Relaxed structures: WMo

A uniaxial stress strained WMo along [010]. Positive strain is tensile. Indices refer to the conventional cell of the ordered crystal (Imma). On the cubic axes of the simpler crystal in which Mo and W aren't told apart, [010] is of the type <110>. The atoms and the rest of the lattice relaxed, so that the only stress is the imposed one.

WMo (Imma), -2.4% uniaxial strain along [010], relaxed in PBEsol (VASP):
{"group": "Imma", "cell": {"a": 3.162, "b": 4.34, "c": 8.973}, "sites": [["Mo", "4e", 0, 0.25, 0.6248], ["W", "4e", 0, 0.25, 0.125]]}

WMo (Imma), -1.2% uniaxial strain along [010], relaxed in PBEsol (VASP):
{"group": "Imma", "cell": {"a": 3.153, "b": 4.394, "c": 8.927}, "sites": [["Mo", "4e", 0, 0.25, 0.6249], ["W", "4e", 0, 0.25, 0.125]]}

WMo (Imma), +1.2% uniaxial strain along [010], relaxed in PBEsol (VASP):
{"group": "Imma", "cell": {"a": 3.137, "b": 4.5, "c": 8.844}, "sites": [["Mo", "4e", 0, 0.25, 0.375], ["W", "4e", 0, 0.25, 0.8752]]}

WMo (Imma), +2.4% uniaxial strain along [010], relaxed in PBEsol (VASP):
{"group": "Imma", "cell": {"a": 3.13, "b": 4.554, "c": 8.805}, "sites": [["Mo", "4e", 0, 0.25, 0.3749], ["W", "4e", 0, 0.25, 0.8753]]}

WMo (Imma), +2.4% uniaxial strain along [010], other dimensions held, relaxed in PBEsol (VASP):
{"group": "Imma", "cell": {"a": 3.145, "b": 4.554, "c": 8.885}, "sites": [["Mo", "4e", 0, 0.25, 0.3751], ["W", "4e", 0, 0.25, 0.8751]]}
